Relaxed structures: WFe5Al4

Films of WFe5Al4 with (101) faces were cut to different thicknesses. Each has the bulk's composition, and bare surfaces. Indices refer to the conventional cell of the ordered crystal (P4/mmm). On the cubic axes of the simpler crystal in which Al and W aren't told apart, (101) is of the type {510}. The in-plane lattice was held at the bulk's, and all atoms relaxed.

The (101) surface of WFe5Al4 (P4/mmm), 5.6 Å film, spin-polarized, relaxed in PBEsol:
20
Lattice="14.5523 0 0 0 2.8758 0 0 0 18.0811" pbc="T T F"
Al 8.153 0 6.488
Fe 1.329 1.438 6.689
Al 11.204 0 6.995
Fe 4.042 1.438 7.146
Fe 6.431 1.438 7.514
W 14.205 0 7.577
Fe 9.506 1.438 7.871
Al 2.364 0 8.452
Fe 12.379 1.438 8.632
Al 5.025 0 8.977
Al 7.823 0 9.104
Fe 0.469 1.438 9.449
Al 10.484 0 9.629
Fe 3.341 1.438 10.21
W 13.195 0 10.504
Fe 6.416 1.438 10.567
Fe 8.806 1.438 10.935
Al 1.644 0 11.086
Fe 11.518 1.438 11.393
Al 4.695 0 11.593

The (101) surface of WFe5Al4 (P4/mmm), 5.6 Å film, spin-polarized, relaxed in r2SCAN (doubtful):
20
Lattice="14.3898 0 0 0 2.9296 0 0 0 18.0811" pbc="T T F"
Al 8.191 0 6.452
Fe 1.361 1.465 6.539
Al 11.1 0 7.027
Fe 3.926 1.465 7.043
Fe 6.392 1.465 7.427
W 14.009 0 7.549
Fe 9.411 1.465 7.909
Al 2.282 0 8.442
Fe 12.252 1.465 8.647
Al 4.949 0 8.967
Al 7.755 0 9.114
Fe 0.452 1.465 9.434
Al 10.422 0 9.639
Fe 3.293 1.465 10.172
W 13.085 0 10.532
Fe 6.312 1.465 10.655
Fe 8.778 1.465 11.039
Al 1.604 0 11.055
Fe 11.343 1.465 11.543
Al 4.513 0 11.629

The (101) surface of WFe5Al4 (P4/mmm), 8.5 Å film, spin-polarized, relaxed in PBEsol:
30
Lattice="14.5523 0 0 0 2.8758 0 0 0 20.9002" pbc="T T F"
Al 8.223 0 6.604
Fe 1.296 1.438 6.564
Fe 4.046 1.438 7.045
Al 11.168 0 7.103
W 14.179 0 7.515
Fe 6.455 1.438 7.522
Fe 9.508 1.438 8.034
Al 2.349 0 8.329
Fe 12.397 1.438 8.684
Al 4.977 0 8.912
Al 7.78 0 9.253
Fe 0.54 1.438 9.364
Al 10.559 0 9.769
Fe 3.329 1.438 10.019
W 13.416 0 10.45
Fe 6.14 1.438 10.45
Fe 8.95 1.438 10.881
Al 1.72 0 11.131
Fe 11.739 1.438 11.536
Al 4.5 0 11.647
Al 7.303 0 11.989
Fe 14.434 1.438 12.216
Al 9.93 0 12.572
Fe 2.772 1.438 12.866
W 12.652 0 13.385
Fe 5.824 1.438 13.379
Al 1.111 0 13.798
Fe 8.233 1.438 13.856
Al 4.057 0 14.296
Fe 10.984 1.438 14.336

The (101) surface of WFe5Al4 (P4/mmm), 11.3 Å film, spin-polarized, relaxed in PBEsol:
40
Lattice="14.5523 0 0 0 2.8758 0 0 0 23.7193" pbc="T T F"
Fe 1.22 1.438 6.523
Al 8.22 0 6.652
Fe 4.124 1.438 7.042
Al 11.14 0 7.125
W 14.139 0 7.49
Fe 6.477 1.438 7.571
Fe 9.502 1.438 8.086
Al 2.353 0 8.238
Fe 12.363 1.438 8.698
Al 4.995 0 8.92
Al 7.795 0 9.304
Fe 0.549 1.438 9.322
Al 10.545 0 9.826
Fe 3.314 1.438 9.94
W 13.434 0 10.404
Fe 6.165 1.438 10.488
Fe 8.921 1.438 10.959
Al 1.728 0 11.081
Al 4.452 0 11.593
Fe 11.76 1.438 11.557
Al 7.259 0 12.126
Fe 14.503 1.438 12.162
Al 9.983 0 12.638
Fe 2.79 1.438 12.76
Fe 5.546 1.438 13.232
W 12.83 0 13.315
Fe 8.397 1.438 13.779
Al 1.166 0 13.893
Al 3.916 0 14.415
Fe 11.162 1.438 14.398
Al 6.716 0 14.8
Fe 13.901 1.438 15.022
Al 9.358 0 15.481
Fe 2.209 1.438 15.633
Fe 5.234 1.438 16.148
W 12.125 0 16.23
Al 0.571 0 16.594
Fe 7.587 1.438 16.677
Al 3.491 0 17.067
Fe 10.491 1.438 17.196
